Sc2CuGaO5 (P3m1)

The starting structure is that of Ge2Sb2Te5 (P-3m1), with Te replaced by O and Ge replaced by equal parts of Cu and Ga and Sb replaced by Sc in one ordered arrangement.

We optimised the atoms and lattice with plane-wave r2SCAN+rVV10 in VASP, keeping the symmetry. We then ran the hybrid HSE06 (VASP) and RPA@r2SCAN (VASP) on the result. For comparison we relaxed it with rev-vdW-DF2 (VASP).

Computing times, on virtual CPUs of a shared AMD EPYC server
Method | k-points | One run
r2SCAN+rVV10 (VASP) | 9×9×2 | 5.1 min on 1 CPU
rev-vdW-DF2 (VASP) | 9×9×2 | 99 s on 1 CPU
MS2 (VASP) | 9×9×2 | 5.4 min on 1 CPU
MS-B86bl (VASP) | 9×9×2 | 4.4 min on 1 CPU
TPSSh (VASP) | 5×5×1 | 8.8 min on 4 CPUs
HSE06 (VASP) | 7×7×2 | 32 min on 16 CPUs
RPA@r2SCAN (VASP) | n/a | 60 min on 16 CPUs
One run is the wall time to compute the 9-atom cell from scratch, at fixed geometry with those k-points, plus any analysis of its bands, orbitals and charges, which differs between methods. Semilocal runs correct the energies, forces and stresses of HSE06 (VASP) for a coarse k-mesh, and a single run's time leaves them out. The RPA's time for a cell covers about twenty starts of its program, on the primitive cell and several k-meshes, which count as one run.

A machine-learned potential finds that this structure, once disturbed, distorts and gains at least 80 meV per atom. The RPA's numerical error is about 5 meV per atom in a crystal with a clear gap and 15 in one without, or at times three times that, so it doesn't resolve smaller differences. The HSE06 k-mesh is coarse, which can put its gap about 0.1 eV off. A review of the runs doubts the band gap from TPSSh (VASP), as the run may have ended in a false, metastable or unconverged electronic or spin state. A review of the runs doubts the band gap from TPSSh (VASP), as the k-mesh, or the interpolation on it, may be too coarse.

The crystal is trigonal (P3m1). Its primitive cell in POSCAR format:
Sc2CuGaO5
1.0
3.1586 0 0
-1.5793 2.7354 0
0 0 12.0247
O Sc Cu Ga
5 2 1 1
Direct
0 0 0.0378
0.6667 0.3333 0.7886
0.3333 0.6667 0.2066
0.3333 0.6667 0.6061
0.6667 0.3333 0.3893
0 0 0.6753
0 0 0.3293
0.3333 0.6667 0.8686
0.6667 0.3333 0.0984

Sc has 6 O at 1.96 to 2.35 Å; Ga has 6 O at 1.96 to 2.24 Å; Cu has 3 O at 2.06 Å.

Method | Band gap (eV) | Formation energy (eV/atom) | Volume per atom (Å³)
r2SCAN+rVV10 | 0.00 | −2.560 | 11.54
HSE06 | 0.36 | n/a | n/a
rev-vdW-DF2 | 0.00 | −2.459 | 11.84
RPA@r2SCAN | n/a | −2.502 | n/a

It has no band gap in r2SCAN+rVV10.